Computed properties of LiAlPb2O6 (P4/mmm)

This crystal was built from LiAlZr2O6 (P4/mmm; itself made from PbZrO3 by substitution) by replacing Zr by Pb.

How was it computed?
PBE: plane-wave DFT (VASP), gave the structure
SevenNet-0: machine-learned potential, relaxed for itself
r2SCAN: meta-GGA DFT (VASP), relaxed for itself

Computing times, on virtual CPUs of a shared server
Method | k-points | One run
PBE (VASP) | 8×8×4 | 2.6 min on 1 CPU
r2SCAN (VASP) | 8×8×4 | 4.9 min on 1 CPU
SevenNet-0 | n/a | under 1 s on 1 CPU
One run is the wall time to compute the 10-atom cell from scratch, at fixed geometry with those k-points, plus any analysis of its bands, orbitals and charges, which differs between methods.

A machine-learned potential finds that this structure, once disturbed, distorts and gains at least 860 meV per atom.

Where are the atoms?
The crystal is tetragonal (P4/mmm). Its primitive cell in extended XYZ format, in Å:
10
Lattice="4.0819 0 0 0 4.0819 0 0 0 8.7357" pbc="T T T"
Li 2.041 2.041 0
O 0 0 0
O 0 2.041 5.809
O 2.041 0 5.809
O 0 0 4.368
O 0 2.041 2.927
O 2.041 0 2.927
Al 2.041 2.041 4.368
Pb 0 0 6.51
Pb 0 0 2.225

What does the calculation predict?
Property | Method and value
Formation energy (eV/atom) | PBE gives −0.659, SevenNet-0 gives −0.712
Volume per atom (Å³) | PBE gives 14.56, SevenNet-0 gives 14.30, r2SCAN gives 14.22

It has no band gap in PBE, and the states at the Fermi level are mainly O p. Local-orbital PBEsol in the program SIESTA has no result, as it relaxes the crystal to another structure.

What is known of its stability?
At 0 K, SevenNet-0 finds it unstable, with imaginary vibration at the zone centre (down to 362i cm⁻¹).